Relaxed structures from a DFT study of interstitial O in GeSi (F-43m)

They can include metastable forms and reference structures, such as a clean host or a free molecule. Learned potentials proposed many of the starting structures, and made any amorphous part.

A periodic cell (Ge27OSi27), relaxed in HSE06:
55
Lattice="-8.3202 0 8.3202 0 8.3202 8.3202 -8.3202 8.3202 0" pbc="T T T"
Ge -2.871 2.863 0.039
Ge -0.256 0.288 0.254
Ge -2.712 0.032 2.716
Ge -8.315 5.514 2.804
Ge -2.815 5.572 2.813
Ge -5.587 8.323 2.798
Ge -0.038 2.869 2.876
Si -4.186 4.161 4.188
Si -6.955 6.934 4.188
Si -9.719 9.73 4.197
Ge -5.575 5.532 5.575
Ge -8.336 8.319 5.571
Ge -2.802 8.323 5.582
Ge -11.134 11.077 5.582
Ge -5.563 11.093 5.561
Ge -8.345 13.853 5.566
Si -9.724 6.932 6.947
Si -12.523 9.665 6.935
Si -9.722 12.465 6.947
Si -6.962 4.154 6.961
Si -4.188 6.934 6.953
Si -6.95 9.716 6.952
Ge -8.341 5.544 8.342
Ge -2.804 5.517 8.316
Ge -11.115 8.308 8.332
Ge -5.568 8.317 8.339
Ge -13.923 11.043 8.33
Ge -8.343 11.078 8.345
Ge -5.559 13.846 8.342
Si -9.745 4.201 9.745
Si -12.516 6.946 9.72
Si -6.946 6.932 9.726
Si -9.728 9.693 9.727
Si -4.194 9.726 9.721
Si -12.506 12.438 9.69
Si -6.943 12.463 9.722
Si -9.711 15.195 9.713
Si -15.309 9.816 9.857
Ge -8.331 8.309 11.115
Ge -11.107 11.083 11.108
Ge -5.577 11.076 11.136
Ge -13.856 13.85 11.079
Si -12.356 15.228 12.358
Si -9.722 6.947 12.514
Si -12.499 9.71 12.495
Si -6.933 9.664 12.523
Si -9.692 12.439 12.507
Si -15.25 12.529 12.52
Ge -13.719 16.564 13.72
Ge -8.329 11.044 13.921
Ge -11.08 13.848 13.861
Si -15.047 15.139 15.052
Si -12.517 12.52 15.25
Si -9.857 9.814 15.301
O -15.662 16.481 15.687

A periodic cell (Ge27OSi27, charge -2), relaxed in HSE06:
55
Lattice="-8.3202 0 8.3202 0 8.3202 8.3202 -8.3202 8.3202 0" pbc="T T T"
Ge -0.054 0.068 0.054
Si -4.145 4.144 4.147
Si -6.926 6.925 4.142
Si -9.686 9.726 4.084
Ge -10.932 5.539 5.542
Ge -5.532 5.532 5.534
Ge -8.335 8.314 5.511
Ge -5.542 10.876 5.549
Ge -11.072 11.056 5.527
Ge -8.309 13.867 5.573
Si -6.92 4.148 6.925
Si -9.643 6.93 6.94
Si -4.14 6.923 6.928
Si -6.94 9.615 6.943
Si -12.476 9.683 6.91
Si -9.695 12.466 6.914
Ge -8.328 5.495 8.335
Ge -11.084 8.288 8.306
Ge -5.508 8.311 8.339
Ge -13.861 11.051 8.308
Ge -8.302 11.067 8.306
Ge -11.048 13.858 8.312
Ge -5.57 13.87 8.314
Si -12.451 12.459 9.645
Si -9.699 4.045 9.698
Si -12.471 6.896 9.695
Si -6.934 6.928 9.652
Si -9.699 9.691 9.704
Si -4.078 9.725 9.685
Si -6.91 12.467 9.699
Si -15.289 9.772 9.764
Si -9.751 15.303 9.753
Ge -5.533 5.537 10.941
Ge -13.867 8.295 11.046
Ge -8.309 13.859 11.05
Ge -11.06 5.5 11.063
Ge -8.302 8.288 11.09
Ge -11.092 11.08 11.097
Ge -5.523 11.055 11.073
Ge -16.511 11.246 11.248
Ge -11.198 16.581 11.201
Si -9.69 6.894 12.475
Si -12.453 9.62 12.456
Si -6.905 9.683 12.48
Si -9.641 12.459 12.456
Si -12.608 15.032 12.616
Si -14.917 12.688 12.719
O -13.661 13.623 13.665
Ge -11.044 8.293 13.869
Ge -8.303 11.051 13.865
Ge -13.885 16.604 13.89
Si -12.721 12.697 14.917
Si -9.764 9.773 15.289
Si -15.322 15.31 15.325
Ge -11.251 11.25 16.506

A periodic cell (Ge27OSi27), relaxed in DD-RSH-CAM:
55
Lattice="-8.3202 0 8.3202 0 8.3202 8.3202 -8.3202 8.3202 0" pbc="T T T"
Ge -2.875 2.867 0.041
Ge -0.24 0.28 0.237
Ge -2.695 0.034 2.7
Ge -8.315 5.509 2.807
Ge -2.816 5.571 2.814
Ge -5.587 8.323 2.8
Ge -0.039 2.874 2.88
Si -4.188 4.161 4.19
Si -6.956 6.932 4.188
Si -9.717 9.728 4.196
Ge -5.577 5.532 5.577
Ge -8.335 8.319 5.571
Ge -2.804 8.323 5.581
Ge -11.136 11.074 5.581
Ge -5.565 11.095 5.563
Ge -8.348 13.862 5.576
Si -9.724 6.932 6.946
Si -12.527 9.663 6.934
Si -9.725 12.462 6.947
Si -6.963 4.15 6.962
Si -4.187 6.933 6.954
Si -6.95 9.717 6.953
Ge -8.339 5.545 8.341
Ge -2.807 5.512 8.316
Ge -11.118 8.307 8.332
Ge -5.568 8.316 8.338
Ge -13.926 11.036 8.331
Ge -8.344 11.079 8.347
Ge -5.57 13.854 8.345
Si -9.744 4.203 9.744
Si -12.519 6.946 9.722
Si -6.945 6.932 9.726
Si -9.729 9.691 9.728
Si -4.193 9.724 9.721
Si -12.511 12.434 9.691
Si -6.941 12.461 9.726
Si -9.695 15.186 9.696
Si -15.311 9.815 9.863
Ge -8.331 8.309 11.118
Ge -11.108 11.083 11.108
Ge -5.576 11.072 11.138
Ge -13.856 13.851 11.081
Si -12.342 15.229 12.345
Si -9.724 6.947 12.515
Si -12.501 9.712 12.496
Si -6.932 9.663 12.526
Si -9.693 12.436 12.512
Si -15.25 12.537 12.527
Ge -13.711 16.561 13.712
Ge -8.33 11.038 13.923
Ge -11.082 13.848 13.862
Si -15.054 15.157 15.059
Si -9.862 9.813 15.301
Si -12.523 12.526 15.251
O -15.654 16.497 15.678

A periodic cell (Ge27OSi27, charge -2), relaxed in DD-RSH-CAM:
55
Lattice="-8.3202 0 8.3202 0 8.3202 8.3202 -8.3202 8.3202 0" pbc="T T T"
Ge -0.059 0.074 0.059
Si -4.146 4.144 4.147
Si -6.926 6.925 4.141
Si -9.686 9.73 4.077
Ge -10.927 5.537 5.542
Ge -5.532 5.534 5.533
Ge -8.338 8.316 5.507
Ge -5.542 10.869 5.549
Ge -11.072 11.054 5.525
Ge -8.307 13.867 5.573
Si -6.92 4.149 6.925
Si -9.64 6.931 6.943
Si -4.139 6.923 6.928
Si -6.942 9.611 6.946
Si -12.476 9.681 6.909
Si -9.695 12.464 6.912
Ge -8.331 5.489 8.338
Ge -11.084 8.288 8.307
Ge -5.504 8.312 8.342
Ge -13.861 11.048 8.307
Ge -8.302 11.067 8.306
Ge -11.044 13.859 8.311
Ge -5.57 13.87 8.312
Si -12.449 12.457 9.641
Si -9.7 4.034 9.698
Si -12.47 6.894 9.694
Si -6.938 6.93 9.65
Si -9.7 9.692 9.705
Si -4.071 9.728 9.685
Si -6.908 12.465 9.698
Si -15.291 9.778 9.769
Si -9.755 15.307 9.757
Ge -5.533 5.536 10.936
Ge -13.868 8.294 11.042
Ge -8.309 13.86 11.046
Ge -11.057 5.496 11.061
Ge -8.302 8.288 11.09
Ge -11.093 11.08 11.097
Ge -5.521 11.052 11.073
Ge -11.205 16.578 11.209
Ge -16.502 11.258 11.26
Si -9.69 6.892 12.474
Si -12.451 9.615 12.454
Si -6.904 9.681 12.48
Si -9.637 12.457 12.453
Si -12.611 15.027 12.619
Si -14.908 12.693 12.725
O -13.661 13.625 13.664
Ge -11.04 8.292 13.871
Ge -8.302 11.049 13.866
Ge -13.887 16.6 13.892
Si -12.727 12.702 14.908
Si -9.769 9.78 15.291
Si -15.328 15.313 15.33
Ge -11.263 11.261 16.497
